Crystal record: La2AuCu (Fm-3m)

La2AuCu was built from La2AgCu (Fm-3m) by replacing Ag by Au.

Method
The geometry is from r2SCAN (our DFT code, 500 eV cutoff) under symmetry constraints. Values from the hybrid HSE06 (our DFT code), PBEsol (our DFT code) and the machine-learned potential MACE-MPA-0 follow a separate relaxation.

Computing times, on virtual CPUs of a shared AMD EPYC server
Method | k-points | One run
r2SCAN (our DFT code) | 8×8×8 | 26 s on 1 CPU
r2SCAN (VASP) | 8×8×8 | not given
PBEsol (our DFT code) | 8×8×8 | 14 s on 1 CPU
r2SCAN+SOC (our DFT code) | 8×8×8 | 36 s on 1 CPU
HSE06 (our DFT code) | 7×7×7 | 34 s on 4 CPUs
MACE-MPA-0 | n/a | under 1 s on 1 CPU
One run is the wall time to compute the 4-atom cell from scratch, at fixed geometry with those k-points, plus any analysis of its bands, orbitals and charges, which differs between methods.

A machine-learned potential finds that this structure, once disturbed, distorts and gains at least 42 meV per atom. The Fermi velocity is from interpolated bands, which at times puts it 10 to 20% too low. HSE06 tends to make a metal's bands too wide and its moments too large, so a GGA is often nearer to measurement. The density of states is a broadened average over interpolated bands, and can be 20% or more from the value at the Fermi level itself.

Structure
The crystal is cubic (Fm-3m). Its primitive cell in extended XYZ format, in Å:
4
Lattice="0 3.7199 3.7199 3.7199 0 3.7199 3.7199 3.7199 0" pbc="T T T"
Cu 0 0 0
Au 3.72 3.72 3.72
La 1.86 1.86 1.86
La 5.58 5.58 5.58

Stability
At 0 K, PBEsol finds no imaginary vibration at the zone centre, though MACE-MPA-0 finds a vibration that is very soft or unstable.

Properties
Property | r2SCAN | HSE06 | PBEsol | MACE-MPA-0
Formation energy (eV/atom) | −0.473 | −0.468 | −0.397 | −0.454
Volume per atom (Å³) | 25.74 | 26.21 | 24.60 | 26.02
Bulk modulus (GPa) | n/a | 60 | 68 | 56
Density of states at E_F (states/eV per atom) | 0.81 | 0.67 | 0.96 | n/a
Shear modulus (GPa) | n/a | 22 | n/a | 17
Debye temperature from elasticity (K) | n/a | 180 | n/a | 157
Highest phonon at Γ (cm⁻¹) | n/a | 104 | 99 | 87
Mean Fermi velocity (10⁵ m/s) | 4.4 | 4.2 | 3.7 | n/a

It has no band gap in r2SCAN. It has none in HSE06 either. WC in the program GPAW has no result, as it didn't converge within the allowed steps.